HfScZn2 (Fm-3m)

HfScZn2 was derived from HfTiZn2 (Fm-3m) by replacing Ti by Sc.

The geometry is from r2SCAN (our DFT code, 500 eV cutoff) under symmetry constraints. Values from the hybrid HSE06 (our DFT code) follow a separate relaxation.

Computing times, on virtual CPUs of a shared AMD EPYC server
Method | k-points | One run
r2SCAN (our DFT code) | 11×11×11 | 20 s on 1 CPU
rSCAN (GPAW) | 11×11×11 | not given
HSE06 (our DFT code) | 9×9×9 | 24 s on 6 CPUs
One run is the wall time to compute the 4-atom cell from scratch, at fixed geometry with those k-points, plus any analysis of its bands, orbitals and charges, which differs between methods.

The plasma energy is the unscreened one, from the bands' slopes on the Fermi surface, which was sampled on a fine grid of its own, and not on the k-mesh. It is not the plasmon's energy, which is shifted by transitions between bands. Among metals that have been measured, Drude fits to optical data mostly come within 10% of such values for simple and noble metals. They are up to about 40% lower for transition metals and their compounds, and lower still for strongly correlated ones. Spin-orbit coupling can matter with Hf: in tests on metals with 5d elements, it lowered the plasma energy by 5% typically and 17% at most. The resistivity is only the part that phonons cause in a perfect, ordered crystal, by the Boltzmann equation with harmonic phonons and no thermal expansion. ABINIT's is scaled to our DFT code's PBEsol plasma energy. In tests, half of 74 compounds measured 1.1 to 2 times r2SCAN's value, or 1.2 to 2.1 times PBEsol's, in part from their defects. A quarter measured more, carbides often several times as much, and a few about a third less than was computed. Spin-orbit coupling is left out, and can matter with Hf: in tests with Ta, W, Re, Ir and Pt, leaving it out put the resistivity 4 to 36% low. HSE06 tends to make a metal's bands too wide and its moments too large, so a GGA is often nearer to measurement.

Cubic, Fm-3m (No. 225), with a = 6.604 Å
Sc 4b (0, 0, 1/2)
Zn 8c (1/4, 1/4, 1/4)
Hf 4a (0, 0, 0)

Property | r2SCAN | HSE06
Formation energy (eV/atom) | −0.287 | −0.258
Volume per atom (Å³) | 18.00 | 18.38
Resistivity from phonons at 300 K (mean over directions), in μΩ cm | 34.9 | n/a
Drude plasma energy (mean over directions), in eV | 3.36 | n/a

It has no band gap in r2SCAN, and the states at the Fermi level are mainly Sc d and Hf d. It has none in HSE06 either.

At 0 K, r2SCAN finds no imaginary vibration in a supercell of 256 atoms.